Relaxed structures: CaHgO2

Films of CaHgO2 with (11-20) faces were cut to different thicknesses. Each has the bulk's composition, and bare surfaces. Indices refer to the conventional cell of the ordered crystal (P63/mmc). The in-plane lattice was held at the bulk's, and all atoms relaxed.

CaHgO2 (P63/mmc), relaxed in r2SCAN+D3(BJ)-ATM:
{"group": "P6_3/mmc", "cell": {"a": 3.556, "c": 12.457}, "sites": [["Ca", "2a", 0, 0, 0], ["Hg", "2c", "1/3", "2/3", 0.25], ["O", "4f", "1/3", "2/3", 0.0924]]}

CaHgO2 (P63/mmc), relaxed in HSE06:
{"group": "P6_3/mmc", "cell": {"a": 3.603, "c": 12.432}, "sites": [["Ca", "2a", 0, 0, 0], ["Hg", "2c", "1/3", "2/3", 0.25], ["O", "4f", "1/3", "2/3", 0.0927]]}

The (11-20) surface of CaHgO2 (P63/mmc), 3.6 Å film, relaxed in r2SCAN:
16
Lattice="12.4654 0 0 0 6.1917 0 0 0 14.7807" pbc="T T F"
O 7.403 1.316 6.441
Hg 9.349 1.297 6.414
O 11.295 1.316 6.441
O 1.17 4.876 6.441
Hg 3.116 4.895 6.414
O 5.062 4.876 6.441
Ca 0 3.096 7.015
Ca 6.233 3.096 7.015
Ca 0 0 7.766
Ca 6.233 0 7.766
O 1.17 1.78 8.34
O 5.062 1.78 8.34
O 7.403 4.412 8.34
O 11.295 4.412 8.34
Hg 3.116 1.799 8.367
Hg 9.349 4.392 8.367

The (11-20) surface of CaHgO2 (P63/mmc), 3.6 Å film, relaxed in PBEsol:
16
Lattice="12.374 0 0 0 6.1684 0 0 0 14.7807" pbc="T T F"
O 7.341 1.335 6.421
Hg 9.28 1.319 6.399
O 11.22 1.335 6.421
O 1.154 4.833 6.421
Hg 3.093 4.849 6.399
O 5.033 4.833 6.421
Ca 0 3.084 7.063
Ca 6.187 3.084 7.063
Ca 0 0 7.717
Ca 6.187 0 7.717
O 1.154 1.749 8.36
O 5.033 1.749 8.36
Hg 3.093 1.765 8.382
O 7.341 4.419 8.36
Hg 9.28 4.403 8.382
O 11.22 4.419 8.36

The (11-20) surface of CaHgO2 (P63/mmc), 3.6 Å film, relaxed in r2SCAN+D3(BJ)-ATM:
16
Lattice="12.4558 0 0 0 6.1593 0 0 0 14.7807" pbc="T T F"
O 7.397 1.289 6.445
Hg 9.342 1.268 6.422
O 11.287 1.289 6.445
O 1.169 4.871 6.445
Hg 3.114 4.891 6.422
O 5.059 4.871 6.445
Ca 0 3.08 6.984
Ca 6.228 3.08 6.984
Ca 0 0 7.797
Ca 6.228 0 7.797
O 1.169 1.791 8.335
O 5.059 1.791 8.335
O 7.397 4.368 8.335
O 11.287 4.368 8.335
Hg 3.114 1.811 8.359
Hg 9.342 4.348 8.359

The (11-20) surface of CaHgO2 (P63/mmc), 3.6 Å film, relaxed in HSE06:
16
Lattice="12.4314 0 0 0 6.2392 0 0 0 14.7807" pbc="T T F"
Hg 9.324 1.468 6.317
Hg 3.108 4.772 6.317
O 7.385 1.476 6.382
O 11.262 1.476 6.382
O 1.17 4.764 6.382
O 5.046 4.764 6.382
Ca 0 3.12 7.258
Ca 6.216 3.12 7.258
Ca 0 0 7.522
Ca 6.216 0 7.522
O 1.17 1.644 8.399
O 5.046 1.644 8.399
O 7.385 4.595 8.399
O 11.262 4.595 8.399
Hg 3.108 1.652 8.464
Hg 9.324 4.587 8.464

The (11-20) surface of CaHgO2 (P63/mmc), 5.3 Å film, relaxed in r2SCAN:
24
Lattice="12.4654 0 0 0 6.1917 0 0 0 16.5613" pbc="T T F"
O 7.39 1.201 6.568
Hg 9.349 1.175 6.556
O 11.308 1.201 6.568
Ca 0 3.096 6.631
Ca 6.233 3.096 6.631
O 1.158 4.991 6.568
Hg 3.116 5.017 6.556
O 5.075 4.991 6.568
Ca 0 0 8.281
Ca 6.233 0 8.281
O 1.155 2.049 8.281
O 5.078 2.049 8.281
Hg 3.116 2.066 8.281
O 7.388 4.143 8.281
Hg 9.349 4.125 8.281
O 11.31 4.143 8.281
Ca 0 3.096 9.93
Ca 6.233 3.096 9.93
O 7.39 1.201 9.993
Hg 9.349 1.175 10.005
O 11.308 1.201 9.993
O 1.158 4.991 9.993
Hg 3.116 5.017 10.005
O 5.075 4.991 9.993

The (11-20) surface of CaHgO2 (P63/mmc), 5.3 Å film, relaxed in PBEsol:
24
Lattice="12.374 0 0 0 6.1684 0 0 0 16.5613" pbc="T T F"
O 7.328 1.195 6.572
Hg 9.28 1.176 6.569
O 11.233 1.195 6.572
Ca 0 3.084 6.639
Ca 6.187 3.084 6.639
O 1.141 4.973 6.572
Hg 3.093 4.993 6.569
O 5.046 4.973 6.572
Ca 0 0 8.281
Ca 6.187 0 8.281
O 1.139 2.043 8.281
O 5.048 2.043 8.281
Hg 3.093 2.071 8.281
O 7.326 4.126 8.281
Hg 9.28 4.098 8.281
O 11.235 4.126 8.281
Ca 0 3.084 9.922
Ca 6.187 3.084 9.922
O 7.328 1.195 9.99
Hg 9.28 1.176 9.992
O 11.233 1.195 9.99
O 1.141 4.973 9.99
Hg 3.093 4.993 9.992
O 5.046 4.973 9.99

The (11-20) surface of CaHgO2 (P63/mmc), 5.3 Å film, relaxed in r2SCAN+D3(BJ)-ATM:
24
Lattice="12.4558 0 0 0 6.1593 0 0 0 16.5613" pbc="T T F"
O 7.384 1.187 6.567
Hg 9.342 1.161 6.559
O 11.299 1.187 6.567
Ca 0 3.08 6.628
Ca 6.228 3.08 6.628
O 1.156 4.973 6.567
Hg 3.114 4.999 6.559
O 5.072 4.973 6.567
Ca 0 0 8.281
Ca 6.228 0 8.281
O 1.154 2.042 8.281
O 5.074 2.042 8.281
Hg 3.114 2.056 8.281
O 7.382 4.118 8.281
Hg 9.342 4.103 8.281
O 11.302 4.118 8.281
Ca 0 3.08 9.933
Ca 6.228 3.08 9.933
O 7.384 1.187 9.994
Hg 9.342 1.161 10.003
O 11.299 1.187 9.994
O 1.156 4.973 9.994
Hg 3.114 4.999 10.003
O 5.072 4.973 9.994

The (11-20) surface of CaHgO2 (P63/mmc), 7.1 Å film, relaxed in r2SCAN:
32
Lattice="12.4654 0 0 0 6.1917 0 0 0 18.342" pbc="T T F"
O 7.394 1.207 6.537
Hg 9.349 1.184 6.522
O 11.304 1.207 6.537
O 1.162 4.985 6.537
Hg 3.116 5.008 6.522
O 5.071 4.985 6.537
Ca 0 3.096 6.722
Ca 6.233 3.096 6.722
Ca 0 0 8.136
Ca 6.233 0 8.136
O 1.152 2.041 8.323
Hg 3.116 2.05 8.333
O 5.08 2.041 8.323
Hg 9.349 4.142 8.333
O 7.385 4.151 8.323
O 11.313 4.151 8.323
Hg 9.349 1.046 10.009
O 7.385 1.055 10.019
O 11.313 1.055 10.019
O 1.152 5.136 10.019
Hg 3.116 5.146 10.009
O 5.08 5.136 10.019
Ca 0 3.096 10.206
Ca 6.233 3.096 10.206
Ca 0 0 11.62
Ca 6.233 0 11.62
O 1.162 1.889 11.805
Hg 3.116 1.912 11.82
O 5.071 1.889 11.805
O 7.394 4.303 11.805
Hg 9.349 4.28 11.82
O 11.304 4.303 11.805

The (11-20) surface of CaHgO2 (P63/mmc), 7.1 Å film, relaxed in PBEsol:
32
Lattice="12.374 0 0 0 6.1684 0 0 0 18.342" pbc="T T F"
O 7.333 1.202 6.541
Hg 9.28 1.185 6.536
O 11.228 1.202 6.541
O 1.146 4.966 6.541
Hg 3.093 4.983 6.536
O 5.041 4.966 6.541
Ca 0 3.084 6.739
Ca 6.187 3.084 6.739
Ca 0 0 8.134
Ca 6.187 0 8.134
O 1.136 2.033 8.331
Hg 3.093 2.047 8.343
O 5.051 2.033 8.331
O 7.323 4.136 8.331
Hg 9.28 4.122 8.343
O 11.238 4.136 8.331
Hg 9.28 1.037 9.999
O 7.323 1.051 10.011
O 11.238 1.051 10.011
O 1.136 5.117 10.011
Hg 3.093 5.131 9.999
O 5.051 5.117 10.011
Ca 0 3.084 10.208
Ca 6.187 3.084 10.208
Ca 0 0 11.603
Ca 6.187 0 11.603
O 1.146 1.882 11.801
Hg 3.093 1.899 11.806
O 5.041 1.882 11.801
O 7.333 4.287 11.801
Hg 9.28 4.27 11.806
O 11.228 4.287 11.801

The (11-20) surface of CaHgO2 (P63/mmc), 7.1 Å film, relaxed in r2SCAN+D3(BJ)-ATM:
32
Lattice="12.4558 0 0 0 6.1593 0 0 0 18.342" pbc="T T F"
O 7.389 1.193 6.54
Hg 9.342 1.169 6.531
O 11.295 1.193 6.54
O 1.161 4.967 6.54
Hg 3.114 4.99 6.531
O 5.067 4.967 6.54
Ca 0 3.08 6.719
Ca 6.228 3.08 6.719
Ca 0 0 8.144
Ca 6.228 0 8.144
O 1.152 2.034 8.324
Hg 3.114 2.042 8.334
O 5.076 2.034 8.324
O 7.379 4.125 8.324
Hg 9.342 4.118 8.334
O 11.304 4.125 8.324
O 7.379 1.046 10.018
Hg 9.342 1.038 10.008
O 11.304 1.046 10.018
O 1.152 5.114 10.018
Hg 3.114 5.121 10.008
O 5.076 5.114 10.018
Ca 0 3.08 10.198
Ca 6.228 3.08 10.198
Ca 0 0 11.623
Ca 6.228 0 11.623
O 1.161 1.887 11.802
Hg 3.114 1.91 11.811
O 5.067 1.887 11.802
Hg 9.342 4.249 11.811
O 7.389 4.272 11.802
O 11.295 4.272 11.802

The (11-20) surface of CaHgO2 (P63/mmc), 7.1 Å film, relaxed in HSE06:
32
Lattice="12.4314 0 0 0 6.2392 0 0 0 18.342" pbc="T T F"
Hg 9.324 1.211 6.447
Hg 3.108 5.028 6.447
O 7.377 1.237 6.502
O 11.27 1.237 6.502
O 1.162 5.002 6.502
O 5.054 5.002 6.502
Ca 0 3.12 6.745
Ca 6.216 3.12 6.745
Ca 0 0 8.102
Ca 6.216 0 8.102
O 1.156 2.041 8.325
Hg 3.108 2.047 8.322
O 5.06 2.041 8.325
O 7.371 4.198 8.325
Hg 9.324 4.192 8.322
O 11.276 4.198 8.325
O 7.371 1.079 10.017
Hg 9.324 1.073 10.02
O 11.276 1.079 10.017
O 1.156 5.16 10.017
Hg 3.108 5.166 10.02
O 5.06 5.16 10.017
Ca 0 3.12 10.24
Ca 6.216 3.12 10.24
Ca 0 0 11.597
Ca 6.216 0 11.597
O 1.162 1.883 11.84
O 5.054 1.883 11.84
O 7.377 4.357 11.84
O 11.27 4.357 11.84
Hg 3.108 1.908 11.895
Hg 9.324 4.331 11.895

The (11-20) surface of CaHgO2 (P63/mmc), 8.9 Å film, relaxed in r2SCAN:
40
Lattice="12.4654 0 0 0 6.1917 0 0 0 20.1227" pbc="T T F"
Hg 9.349 1.176 6.55
Hg 3.116 5.016 6.55
O 7.394 1.201 6.56
O 11.304 1.201 6.56
O 1.161 4.99 6.56
O 5.072 4.99 6.56
Ca 0 3.096 6.661
Ca 6.233 3.096 6.661
Ca 0 0 8.205
Ca 6.233 0 8.205
O 1.155 2.052 8.279
Hg 3.116 2.06 8.289
O 5.078 2.052 8.279
O 7.387 4.14 8.279
Hg 9.349 4.131 8.289
O 11.311 4.14 8.279
O 7.377 1.031 10.061
Hg 9.349 1.032 10.061
O 11.321 1.031 10.061
Ca 0 3.096 10.061
Ca 6.233 3.096 10.061
O 1.144 5.161 10.061
Hg 3.116 5.16 10.061
O 5.088 5.161 10.061
O 1.155 2.052 11.843
Hg 3.116 2.06 11.834
O 5.078 2.052 11.843
O 7.387 4.14 11.843
Hg 9.349 4.131 11.834
O 11.311 4.14 11.843
Ca 0 0 11.918
Ca 6.233 0 11.918
Ca 0 3.096 13.462
Ca 6.233 3.096 13.462
O 7.394 1.201 13.562
Hg 9.349 1.176 13.573
O 11.304 1.201 13.562
O 1.161 4.99 13.562
Hg 3.116 5.016 13.573
O 5.072 4.99 13.562

The (11-20) surface of CaHgO2 (P63/mmc), 8.9 Å film, relaxed in PBEsol:
40
Lattice="12.374 0 0 0 6.1684 0 0 0 20.1227" pbc="T T F"
O 7.332 1.196 6.57
Hg 9.28 1.177 6.57
O 11.229 1.196 6.57
O 1.145 4.972 6.57
Hg 3.093 4.992 6.57
O 5.042 4.972 6.57
Ca 0 3.084 6.678
Ca 6.187 3.084 6.678
Ca 0 0 8.209
Ca 6.187 0 8.209
O 1.139 2.044 8.287
O 5.048 2.044 8.287
Hg 3.093 2.059 8.299
O 7.326 4.124 8.287
Hg 9.28 4.109 8.299
O 11.235 4.124 8.287
O 7.315 1.025 10.061
Hg 9.28 1.028 10.061
O 11.246 1.025 10.061
Ca 0 3.084 10.061
Ca 6.187 3.084 10.061
O 1.128 5.143 10.061
Hg 3.093 5.141 10.061
O 5.059 5.143 10.061
O 1.139 2.044 11.836
O 5.048 2.044 11.836
Hg 3.093 2.059 11.824
O 7.326 4.124 11.836
Hg 9.28 4.109 11.824
O 11.235 4.124 11.836
Ca 0 0 11.913
Ca 6.187 0 11.913
Ca 0 3.084 13.445
Ca 6.187 3.084 13.445
O 7.332 1.196 13.553
Hg 9.28 1.177 13.553
O 11.229 1.196 13.553
O 1.145 4.972 13.553
Hg 3.093 4.992 13.553
O 5.042 4.972 13.553

The (11-20) surface of CaHgO2 (P63/mmc), 8.9 Å film, relaxed in r2SCAN+D3(BJ)-ATM:
40
Lattice="12.4558 0 0 0 6.1593 0 0 0 20.1227" pbc="T T F"
O 7.388 1.188 6.566
Hg 9.342 1.162 6.562
O 11.296 1.188 6.566
O 1.16 4.971 6.566
Hg 3.114 4.997 6.562
O 5.068 4.971 6.566
Ca 0 3.08 6.664
Ca 6.228 3.08 6.664
Ca 0 0 8.213
Ca 6.228 0 8.213
O 1.154 2.043 8.285
O 5.074 2.043 8.285
Hg 3.114 2.051 8.298
O 7.382 4.116 8.285
Hg 9.342 4.109 8.298
O 11.302 4.116 8.285
O 7.372 1.023 10.061
Hg 9.342 1.025 10.061
O 11.312 1.023 10.061
Ca 0 3.08 10.061
Ca 6.228 3.08 10.061
O 1.144 5.136 10.061
Hg 3.114 5.135 10.061
O 5.084 5.136 10.061
O 1.154 2.043 11.838
O 5.074 2.043 11.838
Hg 3.114 2.051 11.824
O 7.382 4.116 11.838
Hg 9.342 4.109 11.824
O 11.302 4.116 11.838
Ca 0 0 11.91
Ca 6.228 0 11.91
Ca 0 3.08 13.458
Ca 6.228 3.08 13.458
O 7.388 1.188 13.556
Hg 9.342 1.162 13.56
O 11.296 1.188 13.556
O 1.16 4.971 13.556
Hg 3.114 4.997 13.56
O 5.068 4.971 13.556

The (11-20) surface of CaHgO2 (P63/mmc), 8.9 Å film, relaxed in HSE06:
40
Lattice="12.4314 0 0 0 6.2392 0 0 0 20.1227" pbc="T T F"
O 7.377 1.229 6.521
Hg 9.324 1.2 6.471
O 11.27 1.229 6.521
O 1.161 5.011 6.521
Hg 3.108 5.039 6.471
O 5.054 5.011 6.521
Ca 0 3.12 6.664
Ca 6.216 3.12 6.664
Ca 0 0 8.181
Ca 6.216 0 8.181
O 1.157 2.06 8.269
Hg 3.108 2.065 8.264
O 5.058 2.06 8.269
O 7.373 4.179 8.269
Hg 9.324 4.174 8.264
O 11.274 4.179 8.269
O 7.362 1.045 10.061
Hg 9.324 1.046 10.061
O 11.285 1.045 10.061
Ca 0 3.12 10.061
Ca 6.216 3.12 10.061
O 1.147 5.194 10.061
Hg 3.108 5.193 10.061
O 5.069 5.194 10.061
Ca 0 0 11.942
Ca 6.216 0 11.942
O 1.157 2.06 11.854
Hg 3.108 2.065 11.859
O 5.058 2.06 11.854
O 7.373 4.179 11.854
Hg 9.324 4.174 11.859
O 11.274 4.179 11.854
Ca 0 3.12 13.458
Ca 6.216 3.12 13.458
O 7.377 1.229 13.601
O 11.27 1.229 13.601
O 1.161 5.011 13.601
O 5.054 5.011 13.601
Hg 9.324 1.2 13.652
Hg 3.108 5.039 13.652
